SbGaO3 (P4mm)

SbGaO3 was built from BiGaO3 (P4mm) by replacing Bi by Sb.

The geometry is from HSE06+D3 (VASP, 520 eV cutoff) under symmetry constraints. Single-point runs followed with RPA@r2SCAN (VASP). Values from r2SCAN+D3(BJ) (VASP) follow a separate relaxation.

Computing times, on virtual CPUs of a shared Intel Xeon server
Method | k-points | One run
HSE06+D3 (VASP) | 5×5×4 | not given
r2SCAN+D3(BJ) (VASP) | 7×7×5 | not given
MS2 (GPAW) | 7×7×5 | 75 s on 2 CPUs
TASK (VASP) | 7×7×5 | not given
DD-RSH-CAM (VASP) | 4×4×3 | not given
RPA@r2SCAN (VASP) | n/a | not given
HSE06+BSE (VASP) | 7×7×6 | not given
One run is the wall time to compute the 5-atom cell from scratch, at fixed geometry with those k-points, plus any analysis of its bands, orbitals and charges, which differs between methods. One run of DD-RSH-CAM (VASP) leaves out the run for its permittivity. Semilocal runs correct the energies, forces and stresses of HSE06+D3 (VASP) for a coarse k-mesh, and a single run's time leaves them out. The time of a method with +BSE in its name includes its semilocal bands and screening, but not the run whose gap it borrows. The RPA's time for a cell covers about twenty starts of its program, on the primitive cell and several k-meshes, which count as one run.

A machine-learned potential finds that this structure, once disturbed, distorts and gains at least 54 meV per atom. Spin-orbit coupling is left out of the properties listed below, though the crystal holds Sb. The RPA's numerical error is about 5 meV per atom in a crystal with a clear gap and 15 in one without, or at times three times that, so it doesn't resolve smaller differences. HSE06+D3 (VASP): In tests on layered crystals, this functional mostly had a layer's own lattice within 1%, but put the layers 2 to 3% too far apart. The HSE06+D3 k-mesh is coarse, which can put its gap about 0.05 eV off.

{"space_group": "P4mm (No. 99)", "abc_angstrom": [3.597, 3.597, 4.711], "angles": [90, 90, 90], "sites": [["O", "1b", 0.5, 0.5, 0.8369], ["O", "2c", 0, 0.5, 0.2927], ["Ga", "1b", 0.5, 0.5, 0.4574], ["Sb", "1a", 0, 0, 0.0218]]}

Property | Method and value
Band gap (eV) | HSE06+D3 gives 2.03, r2SCAN+D3(BJ) gives 1.39
Formation energy (eV/atom) | r2SCAN+D3(BJ) gives −1.674, RPA@r2SCAN gives −1.626
Volume per atom (Å³) | HSE06+D3 gives 12.19, r2SCAN+D3(BJ) gives 12.18
Harmonic-mean electron mass (m_e) | HSE06+D3 gives 0.356, r2SCAN+D3(BJ) gives 0.364
Harmonic-mean hole mass (m_e) | HSE06+D3 gives 0.54, r2SCAN+D3(BJ) gives 0.56

In HSE06+D3 the gap is indirect; the conduction edge is mainly Sb p. Excitons were added by the Bethe-Salpeter equation (HSE06+BSE, in VASP), on r2SCAN bands moved rigidly to the gap of HSE06+D3. The equation's k-mesh and limited bands can put its refractive index 5% off, or 10% near the absorption edge. HSE06's gap is often 1 to 3 eV too narrow in a wide-gap crystal, and about 1 eV in a thin film, which puts the excitons too low by as much, and an index up to 15% too high. In HSE06+BSE, the mean refractive index at 589 nm is 2.63.

At 0 K, rev-vdW-DF2 in the program VASP finds it unstable, with imaginary vibration at the zone centre (down to 122i cm⁻¹).